Crystal record: W2Ru5Ni (Amm2)

This crystal was derived from W2Ru5Co (Amm2; itself made from WRu3 by substitution) by replacing Co by Ni.

Method
The geometry is from r2SCAN (500 eV cutoff) under symmetry constraints. Values from the hybrid HSE06 and PBEsol follow a separate relaxation.

Computing times, on virtual CPUs of a shared AMD EPYC server
Method | k-points | One run
r2SCAN | 9×8×8 | 2.1 min on 1 CPU
PBEsol | 9×8×8 | 93 s on 1 CPU
r2SCAN+rVV10 | 9×8×8 | 2.3 min on 2 CPUs
HSE06 | 7×7×7 | 80 s on 6 CPUs
HSE12 | 7×7×7 | 86 s on 6 CPUs
One run is the wall time to compute the 8-atom cell from scratch, at fixed geometry with those k-points, plus any analysis of its bands, orbitals and charges, which differs between methods.

The properties listed below are for a state with no moment on Ni. HSE06 tends to make a metal's bands too wide and its moments too large, so a GGA is often nearer to measurement. The density of states is a broadened average over interpolated bands, and can be 20% or more from the value at the Fermi level itself. A review of the runs doubts the density of states from r2SCAN and r2SCAN+rVV10, as the average over energy may be far from the value at the Fermi level itself, and can even change the other way.

Properties
Property | r2SCAN | HSE06 | PBEsol
Formation energy (eV/atom) | −0.067 | −0.091 | −0.082
Volume per atom (Å³) | 13.68 | 13.48 | 13.51
Bulk modulus (GPa) | 324 | n/a | 330
Density of states at E_F (states/eV per atom) | 0.63 | 0.40 | 0.67
Shear modulus (GPa) | 167 | n/a | 174
Debye temperature from elasticity (K) | 477 | n/a | 485

It has no band gap in r2SCAN, and the states at the Fermi level are mainly Ru d. It has none in HSE06 or HSE12 either.

Stability
At 0 K, PBEsol finds no imaginary vibration at the zone centre.

Structure
The crystal is orthorhombic (Amm2). Its primitive cell in JSON:
{"lattice_angstrom": [[4.299, 0.0, 0.0], [0.0, 2.721, 4.6766], [0.0, -2.721, 4.6766]], "species": ["Ni", "Ru", "Ru", "Ru", "Ru", "Ru", "W", "W"], "fractional": [[0.0, 0.1651, 0.1651], [0.5, 0.8433, 0.3265], [0.5, 0.3265, 0.8433], [0.5, 0.8341, 0.8341], [0.0, 0.1705, 0.6647], [0.0, 0.6647, 0.1705], [0.0, 0.6648, 0.6648], [0.5, 0.331, 0.331]]}